Relaxed structures: Cu3Al

One point defect at a time was put into Cu3Al: Al vacancy; Cu-on-Al antisite; Al-on-Cu antisite (site 2 of 2). The perfect cell has 32 atoms. Its lattice was held, and the atoms relaxed.

A neutral Al vacancy in Cu3Al (P4/mmm), 32-atom cell, relaxed in PBEsol (VASP):
{"group": "I4/mmm", "cell": {"a": 10.264, "c": 7.298}, "sites": [["Al", "2b", 0, 0, 0.5], ["Al", "4c", 0, 0.5, 0], ["Al", "8h", 0.2494, 0.2494, 0], ["Cu", "8i", 0, 0.2458, 0], ["Cu", "8j", 0, 0.2495, 0.5], ["Cu", "16k", 0.1251, 0.3749, 0.25], ["Cu", "16m", 0.1234, 0.1234, 0.247]]}

A neutral Cu-on-Al antisite in Cu3Al (P4/mmm), 32-atom cell, relaxed in PBEsol (VASP):
{"group": "I4/mmm", "cell": {"a": 10.264, "c": 7.298}, "sites": [["Al", "2b", 0, 0, 0.5], ["Al", "4c", 0, 0.5, 0], ["Al", "8h", 0.2499, 0.2499, 0.5], ["Cu", "2a", 0, 0, 0], ["Cu", "8i", 0, 0.2483, 0], ["Cu", "8j", 0, 0.2502, 0.5], ["Cu", "16k", 0.1251, 0.3749, 0.25], ["Cu", "16m", 0.1243, 0.1243, 0.2489]]}

A neutral Al-on-Cu antisite (site 2 of 2) in Cu3Al (P4/mmm), 32-atom cell, relaxed in PBEsol (VASP):
{"group": "I4/mmm", "cell": {"a": 10.264, "c": 7.298}, "sites": [["Al", "2a", 0, 0, 0], ["Al", "8i", 0, 0.2581, 0], ["Al", "8j", 0, 0.2491, 0.5], ["Cu", "2b", 0, 0, 0.5], ["Cu", "4c", 0, 0.5, 0], ["Cu", "8h", 0.249, 0.249, 0.5], ["Cu", "16k", 0.125, 0.375, 0.25], ["Cu", "16m", 0.1255, 0.1255, 0.2472]]}
